Computed properties of Hg4ZnSeTe4 (Cm)

This crystal was built from Cd4ZnSeTe4 (Cm; itself made from CdTe by substitution) by replacing Cd by Hg.

We optimised the atoms and lattice with plane-wave PBEsol in our DFT code, keeping the symmetry. We then ran the hybrid HSE06 (VASP) on the result. For comparison we relaxed it with the machine-learned potential PET-MAD-S 1.6.

Computing times, on virtual CPUs of a shared AMD EPYC server
Method | k-points | One run
PBEsol (our DFT code) | 6×6×6 | 3.4 min on 1 CPU
MS-PBEl (VASP) | 6×6×6 | not given
r2SCAN (our DFT code) | 6×6×6 | 2.1 min on 2 CPUs
HSE06 (VASP) | 3×3×3 | not given
PET-MAD-S 1.6 | n/a | under 1 s on 1 CPU
One run is the wall time to compute the 10-atom cell from scratch, at fixed geometry with those k-points, plus any analysis of its bands, orbitals and charges, which differs between methods.

Spin-orbit coupling is left out of the properties listed below, though the crystal holds Hg and Te.

Property | Method and value
Band gap (eV) | PBEsol gives 0.00, HSE06 gives 0.28
Formation energy (eV/atom) | PBEsol gives −0.210, PET-MAD-S 1.6 gives −0.301
Volume per atom (Å³) | PBEsol gives 31.82, PET-MAD-S 1.6 gives 32.71
Bulk modulus (GPa) | PBEsol gives 45, PET-MAD-S 1.6 gives 42
Shear modulus (GPa) | PBEsol gives 16, PET-MAD-S 1.6 gives 14
Debye temperature from elasticity (K) | PBEsol gives 151, PET-MAD-S 1.6 gives 143

It has no band gap in PBEsol.

At 0 K, PBEsol finds no imaginary vibration at the zone centre.

The crystal is monoclinic, Cm (No. 8), with a = 14.843 Å, b = 4.489 Å, c = 10.960 Å, β = 119.4°. Its sites are Zn 2a (0.6010, 0, 0.4146); Se 2a (0.5973, 0, 0.6351); Hg 2a (0.0016, 0, 0.0155), 2a (0.1922, 0, 0.7766), 2a (0.8008, 0, 0.1984), 2a (0.4050, 0, 0.5961); Te 2a (0.7904, 0, 0.4481), 2a (0.4014, 0, 0.8506), 2a (0.0120, 0, 0.2771), 2a (0.1983, 0, 0.0378). Zn has 1 Se at 2.44 and 3 Te at 2.65 to 2.66 Å.